Relaxed structures: RhCuAl2

In RhCuAl2, one Cu atom in 6 (site 1 of 3) was replaced by Zn or Ag. All runs used one cell of 24 atoms, in which the atoms and the lattice relaxed.

RhCuAl2 (Pmm2), relaxed in r2SCAN (VASP):
{"group": "Pmm2", "cell": {"a": 2.978, "b": 5.951, "c": 8.854}, "sites": [["Al", "2g", 0, 0.2471, 0.3328], ["Al", "2g", 0, 0.25, 0.0016], ["Al", "2g", 0, 0.2511, 0.6657], ["Cu", "1c", 0.5, 0, 0.1657], ["Cu", "1c", 0.5, 0, 0.4992], ["Cu", "1d", 0.5, 0.5, 0.1675], ["Rh", "1c", 0.5, 0, 0.8335], ["Rh", "1d", 0.5, 0.5, 0.4973], ["Rh", "1d", 0.5, 0.5, 0.8369]]}

Zn substituting for Cu (site 1 of 3) in RhCuAl2 (Pmm2), 1 in 6, relaxed in r2SCAN (VASP):
24
Lattice="5.9497 0 0 0 -6.0441 0 -2.9748 0 -8.8208" pbc="T T T"
Al -2.956 -4.557 -8.801
Al -0.019 -4.557 -8.801
Al -2.956 -1.487 -8.801
Al -0.019 -1.487 -8.801
Rh -1.487 -3.022 -7.385
Rh 1.487 -3.022 -7.402
Rh -1.487 0 -7.321
Rh 1.487 0 -7.348
Al -0.002 -4.509 -5.873
Al 2.976 -4.509 -5.873
Al -0.002 -1.535 -5.873
Al 2.976 -1.535 -5.873
Cu 1.487 0 -4.464
Rh 1.487 -3.022 -4.373
Cu -1.487 0 -4.418
Rh 4.462 -3.022 -4.347
Al 0.027 -4.587 -2.967
Al 2.948 -4.587 -2.967
Al 0.027 -1.457 -2.967
Al 2.948 -1.457 -2.967
Cu 1.487 -3.022 -1.476
Zn 4.462 -3.022 -1.496
Cu 4.462 0 -1.454
Cu 1.487 0 -1.446

Zn substituting for Cu (site 1 of 3) in RhCuAl2 (Pmm2), 1 in 6, relaxed in PBEsol (VASP):
24
Lattice="5.9447 0 0 0 -6.05 0 -2.9724 0 -8.7987" pbc="T T T"
Al -2.954 -4.561 -8.776
Al -0.019 -4.561 -8.776
Al -2.954 -1.489 -8.776
Al -0.019 -1.489 -8.776
Rh -1.486 -3.025 -7.368
Rh 1.486 -3.025 -7.384
Rh -1.486 0 -7.3
Rh 1.486 0 -7.328
Al -0.001 -4.511 -5.861
Al 2.974 -4.511 -5.861
Al -0.001 -1.539 -5.861
Al 2.974 -1.539 -5.861
Cu 1.486 0 -4.459
Rh 1.486 -3.025 -4.36
Cu -1.486 0 -4.414
Rh 4.459 -3.025 -4.335
Al 0.027 -4.593 -2.96
Al 2.946 -4.593 -2.96
Al 0.027 -1.457 -2.96
Al 2.946 -1.457 -2.96
Cu 1.486 -3.025 -1.474
Zn 4.459 -3.025 -1.493
Cu 1.486 0 -1.437
Cu 4.459 0 -1.445

Ag substituting for Cu (site 1 of 3) in RhCuAl2 (Pmm2), 1 in 6, relaxed in r2SCAN (VASP):
24
Lattice="5.9673 0 0 0 -6.019 0 -2.9837 0 -8.9061" pbc="T T T"
Al -2.951 -4.554 -8.873
Al -0.032 -4.554 -8.873
Al -2.951 -1.465 -8.873
Al -0.032 -1.465 -8.873
Rh -1.492 -3.01 -7.451
Rh 1.492 -3.01 -7.452
Rh -1.492 0 -7.372
Rh 1.492 0 -7.396
Al -0.001 -4.487 -5.927
Al 2.984 -4.487 -5.927
Al -0.001 -1.532 -5.927
Al 2.984 -1.532 -5.927
Cu -1.492 0 -4.479
Cu 1.492 0 -4.518
Rh 1.492 -3.01 -4.429
Rh 4.475 -3.01 -4.427
Al 0.038 -4.583 -3.011
Al 2.946 -4.583 -3.011
Al 0.038 -1.436 -3.011
Al 2.946 -1.436 -3.011
Cu 1.492 -3.01 -1.497
Ag 4.475 -3.01 -1.496
Cu 1.492 0 -1.459
Cu 4.475 0 -1.465

Ag substituting for Cu (site 1 of 3) in RhCuAl2 (Pmm2), 1 in 6, relaxed in PBEsol (VASP):
24
Lattice="5.957 0 0 0 -6.0228 0 -2.9785 0 -8.8802" pbc="T T T"
Al -2.948 -4.556 -8.847
Al -0.03 -4.556 -8.847
Al -2.948 -1.467 -8.847
Al -0.03 -1.467 -8.847
Rh -1.489 -3.011 -7.431
Rh 1.489 -3.011 -7.433
Rh 1.489 0 -7.372
Rh -1.489 0 -7.35
Al -0.001 -4.488 -5.912
Al 2.979 -4.488 -5.912
Al -0.001 -1.534 -5.912
Al 2.979 -1.534 -5.912
Cu -1.489 0 -4.469
Cu 1.489 0 -4.508
Rh 1.489 -3.011 -4.415
Rh 4.468 -3.011 -4.412
Al 0.036 -4.584 -3.001
Al 2.942 -4.584 -3.001
Al 0.036 -1.438 -3.001
Al 2.942 -1.438 -3.001
Cu 1.489 -3.011 -1.49
Ag 4.468 -3.011 -1.491
Cu 1.489 0 -1.453
Cu 4.468 0 -1.459
